Cubic V12AsP3 from first principles

V12AsP3 was built from V3P (Pm-3n) by replacing 25% of the P by As in an ordered pattern.

r2SCAN: meta-GGA DFT (VASP), gave the structure
PBEsol: plane-wave DFT (Quantum ESPRESSO), relaxed for itself
SevenNet-0: machine-learned potential, relaxed for itself

Computing times, on virtual CPUs of a shared Intel Xeon server
Method | k-points | One run
r2SCAN (VASP) | 7×7×7 | not given
r2SCAN (GPAW) | 7×7×7 | 9.6 min on 8 CPUs
PBEsol (Quantum ESPRESSO) | 7×7×7 | not given
mBEEF (VASP) | 7×7×7 | not given
SevenNet-0 | n/a | under 1 s on 1 CPU
PBEsol+DMFT (w2dynamics) | 6×6×6 | not given
One run is the wall time to compute the 16-atom cell from scratch, at fixed geometry with those k-points, plus any analysis of its bands, orbitals and charges, which differs between methods. DMFT's k-points and times are for primitive cells, which can have fewer atoms, and one run covers its bands and all the iterations of its loop.

The formation energy's elemental references include orthorhombic P. The density of states is a broadened average over interpolated bands, and can be 20% or more from the value at the Fermi level itself.

Property | r2SCAN | PBEsol | SevenNet-0
Formation energy (eV/atom) | −0.658 | −0.677 | −0.564
Volume per atom (Å³) | 12.42 | 12.13 | 12.82
Bulk modulus (GPa) | n/a | n/a | 180
Density of states within 0.4 eV of E_F (states/eV per atom) | 0.71 | 0.78 | n/a

It has no band gap in r2SCAN, and the states at the Fermi level are mainly V d. Dynamical mean-field theory (PBEsol+DMFT in w2dynamics; U = 4.9 eV and J = 0.64 eV on V d; a static U of 2 eV on As p and 2 eV on P p) describes the paramagnet at 600 K. Such results depend on U and J, and some true Mott insulators stay metals. The paramagnet is a Fermi liquid. It has a mass enhancement of 1.2 and no large unscreened d moment.

At 0 K, SevenNet-0 finds no imaginary vibration at the zone centre.

{"space_group": "Fm-3 (No. 202)", "abc_angstrom": [9.264, 9.264, 9.264], "angles": [90, 90, 90], "sites": [["As", "4a", 0, 0, 0], ["P", "4b", 0, 0, 0.5], ["P", "8c", 0.25, 0.25, 0.25], ["V", "48h", 0, 0.1262, 0.2531]]}